Relaxed structures: InGa3NAs3

Biaxial strain was applied to InGa3NAs3 in the (010) plane. Positive strain is tensile. Indices refer to the conventional cell of the ordered crystal (Pm). The atoms and the rest of the lattice relaxed, so that the only stress is the imposed one.

InGa3NAs3 (Pm), relaxed in r2SCAN+D3(BJ) (our DFT code):
{"group": "Pm", "cell": {"a": 5.398, "b": 3.841, "c": 7.844, "beta": 90.43}, "sites": [["As", "1a", 0.7444, 0, 0.7352], ["As", "1b", 0.2422, 0.5, 0.4797], ["As", "1b", 0.2875, 0.5, 0.0172], ["Ga", "1a", 0.9703, 0, 0.4625], ["Ga", "1b", 0.4763, 0.5, 0.7415], ["Ga", "1b", 0.5637, 0.5, 0.2624], ["In", "1a", 0.9716, 0, 0.0349], ["N", "1a", 0.7442, 0, 0.2665]]}

InGa3NAs3 (Pm), relaxed in HSEsol (our DFT code):
{"group": "Pm", "cell": {"a": 5.382, "b": 3.824, "c": 7.812, "beta": 90.42}, "sites": [["As", "1a", 0.7444, 0, 0.7359], ["As", "1b", 0.2426, 0.5, 0.4793], ["As", "1b", 0.2861, 0.5, 0.0179], ["Ga", "1a", 0.9699, 0, 0.462], ["Ga", "1b", 0.4755, 0.5, 0.742], ["Ga", "1b", 0.5649, 0.5, 0.2621], ["In", "1a", 0.9716, 0, 0.0351], ["N", "1a", 0.7449, 0, 0.2657]]}

InGa3NAs3 (Pm), relaxed in HSE06 (our DFT code):
{"group": "Pm", "cell": {"a": 5.434, "b": 3.863, "c": 7.881, "beta": 90.44}, "sites": [["As", "1a", 0.7443, 0, 0.736], ["As", "1b", 0.2423, 0.5, 0.4798], ["As", "1b", 0.2856, 0.5, 0.0174], ["Ga", "1a", 0.9698, 0, 0.4618], ["Ga", "1b", 0.4766, 0.5, 0.742], ["Ga", "1b", 0.5635, 0.5, 0.262], ["In", "1a", 0.9722, 0, 0.0353], ["N", "1a", 0.7457, 0, 0.2656]]}

InGa3NAs3 (Pm), relaxed in LDA (CP2K):
{"group": "Pm", "cell": {"a": 5.393, "b": 3.819, "c": 7.808, "beta": 90.34}, "sites": [["As", "1a", 0.7439, 0, 0.7357], ["As", "1b", 0.2425, 0.5, 0.4788], ["As", "1b", 0.2871, 0.5, 0.0181], ["Ga", "1a", 0.9706, 0, 0.4625], ["Ga", "1b", 0.474, 0.5, 0.7415], ["Ga", "1b", 0.5662, 0.5, 0.2622], ["In", "1a", 0.9715, 0, 0.0349], ["N", "1a", 0.7441, 0, 0.2664]]}

InGa3NAs3 (Pm), +1% biaxial strain in the (010) plane, relaxed in r2SCAN (our DFT code):
{"group": "Pm", "cell": {"a": 5.48, "b": 3.839, "c": 7.954, "beta": 90.44}, "sites": [["As", "1a", 0.7448, 0, 0.7353], ["As", "1b", 0.2429, 0.5, 0.4802], ["As", "1b", 0.288, 0.5, 0.0168], ["Ga", "1a", 0.9694, 0, 0.4619], ["Ga", "1b", 0.4761, 0.5, 0.7417], ["Ga", "1b", 0.5616, 0.5, 0.2622], ["In", "1a", 0.9712, 0, 0.0353], ["N", "1a", 0.7461, 0, 0.2665]]}

InGa3NAs3 (Pm), +1% biaxial strain in the (010) plane, relaxed in PBEsol (our DFT code):
{"group": "Pm", "cell": {"a": 5.476, "b": 3.818, "c": 7.939, "beta": 90.38}, "sites": [["As", "1a", 0.7457, 0, 0.7356], ["As", "1b", 0.2435, 0.5, 0.4792], ["As", "1b", 0.2885, 0.5, 0.0178], ["Ga", "1a", 0.9689, 0, 0.4614], ["Ga", "1b", 0.4736, 0.5, 0.7416], ["Ga", "1b", 0.565, 0.5, 0.2624], ["In", "1a", 0.9697, 0, 0.0357], ["N", "1a", 0.7451, 0, 0.2663]]}

InGa3NAs3 (Pm), +1% biaxial strain in the (010) plane, relaxed in r2SCAN+D3(BJ) (our DFT code):
{"group": "Pm", "cell": {"a": 5.452, "b": 3.818, "c": 7.922, "beta": 90.43}, "sites": [["As", "1a", 0.7452, 0, 0.7352], ["As", "1b", 0.2432, 0.5, 0.48], ["As", "1b", 0.2884, 0.5, 0.017], ["Ga", "1a", 0.9694, 0, 0.4621], ["Ga", "1b", 0.4755, 0.5, 0.7417], ["Ga", "1b", 0.5623, 0.5, 0.2623], ["In", "1a", 0.9706, 0, 0.0351], ["N", "1a", 0.7454, 0, 0.2666]]}

InGa3NAs3 (Pm), +1% biaxial strain in the (010) plane, relaxed in HSEsol (our DFT code):
{"group": "Pm", "cell": {"a": 5.436, "b": 3.802, "c": 7.891, "beta": 90.42}, "sites": [["As", "1a", 0.7452, 0, 0.7359], ["As", "1b", 0.2437, 0.5, 0.4797], ["As", "1b", 0.2869, 0.5, 0.0176], ["Ga", "1a", 0.9691, 0, 0.4616], ["Ga", "1b", 0.4749, 0.5, 0.7422], ["Ga", "1b", 0.5632, 0.5, 0.2619], ["In", "1a", 0.9708, 0, 0.0353], ["N", "1a", 0.7461, 0, 0.2657]]}

InGa3NAs3 (Pm), +1% biaxial strain in the (010) plane, relaxed in HSE06 (our DFT code):
{"group": "Pm", "cell": {"a": 5.488, "b": 3.842, "c": 7.96, "beta": 90.44}, "sites": [["As", "1a", 0.7451, 0, 0.736], ["As", "1b", 0.2433, 0.5, 0.4802], ["As", "1b", 0.2864, 0.5, 0.0172], ["Ga", "1a", 0.9691, 0, 0.4614], ["Ga", "1b", 0.476, 0.5, 0.7421], ["Ga", "1b", 0.5619, 0.5, 0.2619], ["In", "1a", 0.9715, 0, 0.0356], ["N", "1a", 0.7468, 0, 0.2657]]}

InGa3NAs3 (Pm), +1% biaxial strain in the (010) plane, relaxed in LDA (CP2K):
{"group": "Pm", "cell": {"a": 5.447, "b": 3.794, "c": 7.886, "beta": 90.34}, "sites": [["As", "1a", 0.745, 0, 0.7357], ["As", "1b", 0.2437, 0.5, 0.4792], ["As", "1b", 0.2881, 0.5, 0.0178], ["Ga", "1a", 0.9697, 0, 0.462], ["Ga", "1b", 0.4734, 0.5, 0.7416], ["Ga", "1b", 0.5647, 0.5, 0.2622], ["In", "1a", 0.9703, 0, 0.0351], ["N", "1a", 0.7452, 0, 0.2664]]}

InGa3NAs3 (Pm), +2% biaxial strain in the (010) plane, relaxed in r2SCAN (our DFT code):
{"group": "Pm", "cell": {"a": 5.534, "b": 3.818, "c": 8.033, "beta": 90.44}, "sites": [["As", "1a", 0.7454, 0, 0.7354], ["As", "1b", 0.2438, 0.5, 0.4804], ["As", "1b", 0.2888, 0.5, 0.0167], ["Ga", "1a", 0.9686, 0, 0.4614], ["Ga", "1b", 0.4754, 0.5, 0.7417], ["Ga", "1b", 0.5606, 0.5, 0.2621], ["In", "1a", 0.9704, 0, 0.0356], ["N", "1a", 0.7471, 0, 0.2666]]}

InGa3NAs3 (Pm), +2% biaxial strain in the (010) plane, relaxed in PBEsol (our DFT code):
{"group": "Pm", "cell": {"a": 5.53, "b": 3.794, "c": 8.018, "beta": 90.38}, "sites": [["As", "1a", 0.7465, 0, 0.7356], ["As", "1b", 0.2446, 0.5, 0.4795], ["As", "1b", 0.2895, 0.5, 0.0175], ["Ga", "1a", 0.968, 0, 0.461], ["Ga", "1b", 0.4728, 0.5, 0.7417], ["Ga", "1b", 0.564, 0.5, 0.2624], ["In", "1a", 0.9686, 0, 0.0359], ["N", "1a", 0.7462, 0, 0.2663]]}

InGa3NAs3 (Pm), +2% biaxial strain in the (010) plane, relaxed in r2SCAN+D3(BJ) (our DFT code):
{"group": "Pm", "cell": {"a": 5.506, "b": 3.797, "c": 8.001, "beta": 90.43}, "sites": [["As", "1a", 0.7459, 0, 0.7353], ["As", "1b", 0.2442, 0.5, 0.4802], ["As", "1b", 0.2893, 0.5, 0.0169], ["Ga", "1a", 0.9686, 0, 0.4617], ["Ga", "1b", 0.4747, 0.5, 0.7417], ["Ga", "1b", 0.5612, 0.5, 0.2622], ["In", "1a", 0.9697, 0, 0.0354], ["N", "1a", 0.7464, 0, 0.2666]]}

InGa3NAs3 (Pm), +2% biaxial strain in the (010) plane, relaxed in HSEsol (our DFT code):
{"group": "Pm", "cell": {"a": 5.489, "b": 3.782, "c": 7.97, "beta": 90.42}, "sites": [["As", "1a", 0.7458, 0, 0.736], ["As", "1b", 0.2446, 0.5, 0.4801], ["As", "1b", 0.2876, 0.5, 0.0174], ["Ga", "1a", 0.9684, 0, 0.4611], ["Ga", "1b", 0.4743, 0.5, 0.7423], ["Ga", "1b", 0.5618, 0.5, 0.2618], ["In", "1a", 0.9702, 0, 0.0356], ["N", "1a", 0.7472, 0, 0.2658]]}

InGa3NAs3 (Pm), +2% biaxial strain in the (010) plane, relaxed in HSE06 (our DFT code):
{"group": "Pm", "cell": {"a": 5.542, "b": 3.824, "c": 8.039, "beta": 90.44}, "sites": [["As", "1a", 0.7456, 0, 0.7361], ["As", "1b", 0.2441, 0.5, 0.4805], ["As", "1b", 0.287, 0.5, 0.017], ["Ga", "1a", 0.9684, 0, 0.4608], ["Ga", "1b", 0.4756, 0.5, 0.7423], ["Ga", "1b", 0.5606, 0.5, 0.2618], ["In", "1a", 0.971, 0, 0.0358], ["N", "1a", 0.7478, 0, 0.2657]]}

InGa3NAs3 (Pm), +2% biaxial strain in the (010) plane, relaxed in LDA (CP2K):
{"group": "Pm", "cell": {"a": 5.501, "b": 3.77, "c": 7.964, "beta": 90.34}, "sites": [["As", "1a", 0.7459, 0, 0.7357], ["As", "1b", 0.2447, 0.5, 0.4795], ["As", "1b", 0.2891, 0.5, 0.0176], ["Ga", "1a", 0.9689, 0, 0.4615], ["Ga", "1b", 0.4726, 0.5, 0.7417], ["Ga", "1b", 0.5636, 0.5, 0.2622], ["In", "1a", 0.969, 0, 0.0354], ["N", "1a", 0.7463, 0, 0.2665]]}

InGa3NAs3 (Pm), +3% biaxial strain in the (010) plane, relaxed in r2SCAN (our DFT code):
{"group": "Pm", "cell": {"a": 5.588, "b": 3.799, "c": 8.112, "beta": 90.44}, "sites": [["As", "1a", 0.7458, 0, 0.7354], ["As", "1b", 0.2446, 0.5, 0.4806], ["As", "1b", 0.2895, 0.5, 0.0166], ["Ga", "1a", 0.9679, 0, 0.4609], ["Ga", "1b", 0.4747, 0.5, 0.7418], ["Ga", "1b", 0.5599, 0.5, 0.2622], ["In", "1a", 0.9696, 0, 0.0359], ["N", "1a", 0.7479, 0, 0.2667]]}

InGa3NAs3 (Pm), +3% biaxial strain in the (010) plane, relaxed in PBEsol (our DFT code):
{"group": "Pm", "cell": {"a": 5.584, "b": 3.77, "c": 8.096, "beta": 90.38}, "sites": [["As", "1a", 0.7471, 0, 0.7356], ["As", "1b", 0.2455, 0.5, 0.4797], ["As", "1b", 0.2905, 0.5, 0.0173], ["Ga", "1a", 0.9673, 0, 0.4605], ["Ga", "1b", 0.472, 0.5, 0.7417], ["Ga", "1b", 0.5631, 0.5, 0.2625], ["In", "1a", 0.9674, 0, 0.0362], ["N", "1a", 0.7471, 0, 0.2665]]}

InGa3NAs3 (Pm), +3% biaxial strain in the (010) plane, relaxed in r2SCAN+D3(BJ) (our DFT code):
{"group": "Pm", "cell": {"a": 5.56, "b": 3.778, "c": 8.079, "beta": 90.43}, "sites": [["As", "1a", 0.7464, 0, 0.7353], ["As", "1b", 0.245, 0.5, 0.4804], ["As", "1b", 0.29, 0.5, 0.0167], ["Ga", "1a", 0.9679, 0, 0.4612], ["Ga", "1b", 0.474, 0.5, 0.7418], ["Ga", "1b", 0.5604, 0.5, 0.2622], ["In", "1a", 0.9689, 0, 0.0356], ["N", "1a", 0.7473, 0, 0.2667]]}

InGa3NAs3 (Pm), +3% biaxial strain in the (010) plane, relaxed in HSEsol (our DFT code):
{"group": "Pm", "cell": {"a": 5.543, "b": 3.764, "c": 8.048, "beta": 90.42}, "sites": [["As", "1a", 0.7463, 0, 0.736], ["As", "1b", 0.2454, 0.5, 0.4803], ["As", "1b", 0.2883, 0.5, 0.0173], ["Ga", "1a", 0.9677, 0, 0.4606], ["Ga", "1b", 0.4738, 0.5, 0.7424], ["Ga", "1b", 0.5609, 0.5, 0.2617], ["In", "1a", 0.9696, 0, 0.0358], ["N", "1a", 0.7481, 0, 0.2658]]}

InGa3NAs3 (Pm), +3% biaxial strain in the (010) plane, relaxed in HSE06 (our DFT code):
{"group": "Pm", "cell": {"a": 5.596, "b": 3.806, "c": 8.118, "beta": 90.44}, "sites": [["As", "1a", 0.7459, 0, 0.7361], ["As", "1b", 0.2448, 0.5, 0.4808], ["As", "1b", 0.2876, 0.5, 0.0169], ["Ga", "1a", 0.9678, 0, 0.4603], ["Ga", "1b", 0.4751, 0.5, 0.7424], ["Ga", "1b", 0.5596, 0.5, 0.2617], ["In", "1a", 0.9705, 0, 0.0361], ["N", "1a", 0.7487, 0, 0.2658]]}

InGa3NAs3 (Pm), +3% biaxial strain in the (010) plane, relaxed in LDA (CP2K):
{"group": "Pm", "cell": {"a": 5.555, "b": 3.746, "c": 8.042, "beta": 90.34}, "sites": [["As", "1a", 0.7465, 0, 0.7357], ["As", "1b", 0.2457, 0.5, 0.4797], ["As", "1b", 0.2902, 0.5, 0.0174], ["Ga", "1a", 0.9681, 0, 0.4611], ["Ga", "1b", 0.4719, 0.5, 0.7417], ["Ga", "1b", 0.5627, 0.5, 0.2622], ["In", "1a", 0.9677, 0, 0.0357], ["N", "1a", 0.7472, 0, 0.2666]]}

InGa3NAs3 (Pm), +3% biaxial strain in the (010) plane, other dimensions held, relaxed in r2SCAN (our DFT code):
{"group": "Pm", "cell": {"a": 5.588, "b": 3.861, "c": 8.112, "beta": 90.44}, "sites": [["As", "1a", 0.7444, 0, 0.7356], ["As", "1b", 0.2432, 0.5, 0.481], ["As", "1b", 0.2878, 0.5, 0.0163], ["Ga", "1a", 0.9685, 0, 0.4607], ["Ga", "1b", 0.4767, 0.5, 0.7417], ["Ga", "1b", 0.5592, 0.5, 0.262], ["In", "1a", 0.9716, 0, 0.0363], ["N", "1a", 0.7486, 0, 0.2665]]}

InGa3NAs3 (Pm), +3% biaxial strain in the (010) plane, other dimensions held, relaxed in PBEsol (our DFT code):
{"group": "Pm", "cell": {"a": 5.584, "b": 3.843, "c": 8.096, "beta": 90.38}, "sites": [["As", "1a", 0.7453, 0, 0.7358], ["As", "1b", 0.2438, 0.5, 0.4801], ["As", "1b", 0.2883, 0.5, 0.017], ["Ga", "1a", 0.9681, 0, 0.4603], ["Ga", "1b", 0.4743, 0.5, 0.7417], ["Ga", "1b", 0.5626, 0.5, 0.2622], ["In", "1a", 0.97, 0, 0.0366], ["N", "1a", 0.7476, 0, 0.2662]]}

InGa3NAs3 (Pm), +3% biaxial strain in the (010) plane, other dimensions held, relaxed in r2SCAN+D3(BJ) (our DFT code):
{"group": "Pm", "cell": {"a": 5.56, "b": 3.841, "c": 8.079, "beta": 90.43}, "sites": [["As", "1a", 0.745, 0, 0.7355], ["As", "1b", 0.2435, 0.5, 0.4808], ["As", "1b", 0.2883, 0.5, 0.0164], ["Ga", "1a", 0.9685, 0, 0.461], ["Ga", "1b", 0.4761, 0.5, 0.7418], ["Ga", "1b", 0.5598, 0.5, 0.262], ["In", "1a", 0.971, 0, 0.036], ["N", "1a", 0.7478, 0, 0.2665]]}

InGa3NAs3 (Pm), +3% biaxial strain in the (010) plane, other dimensions held, relaxed in HSEsol (our DFT code):
{"group": "Pm", "cell": {"a": 5.543, "b": 3.824, "c": 8.048, "beta": 90.42}, "sites": [["As", "1a", 0.745, 0, 0.7362], ["As", "1b", 0.244, 0.5, 0.4806], ["As", "1b", 0.2867, 0.5, 0.017], ["Ga", "1a", 0.9683, 0, 0.4604], ["Ga", "1b", 0.4757, 0.5, 0.7423], ["Ga", "1b", 0.5604, 0.5, 0.2616], ["In", "1a", 0.9714, 0, 0.0362], ["N", "1a", 0.7485, 0, 0.2657]]}

InGa3NAs3 (Pm), +3% biaxial strain in the (010) plane, other dimensions held, relaxed in HSE06 (our DFT code):
{"group": "Pm", "cell": {"a": 5.596, "b": 3.863, "c": 8.118, "beta": 90.44}, "sites": [["As", "1a", 0.7447, 0, 0.7363], ["As", "1b", 0.2436, 0.5, 0.481], ["As", "1b", 0.2861, 0.5, 0.0166], ["Ga", "1a", 0.9683, 0, 0.4601], ["Ga", "1b", 0.4768, 0.5, 0.7423], ["Ga", "1b", 0.5591, 0.5, 0.2616], ["In", "1a", 0.9721, 0, 0.0365], ["N", "1a", 0.7492, 0, 0.2656]]}

InGa3NAs3 (Pm), +3% biaxial strain in the (010) plane, other dimensions held, relaxed in LDA (CP2K):
{"group": "Pm", "cell": {"a": 5.555, "b": 3.819, "c": 8.042, "beta": 90.34}, "sites": [["As", "1a", 0.7447, 0, 0.736], ["As", "1b", 0.244, 0.5, 0.4801], ["As", "1b", 0.2879, 0.5, 0.0171], ["Ga", "1a", 0.969, 0, 0.4609], ["Ga", "1b", 0.474, 0.5, 0.7417], ["Ga", "1b", 0.5623, 0.5, 0.2619], ["In", "1a", 0.9704, 0, 0.036], ["N", "1a", 0.7477, 0, 0.2663]]}
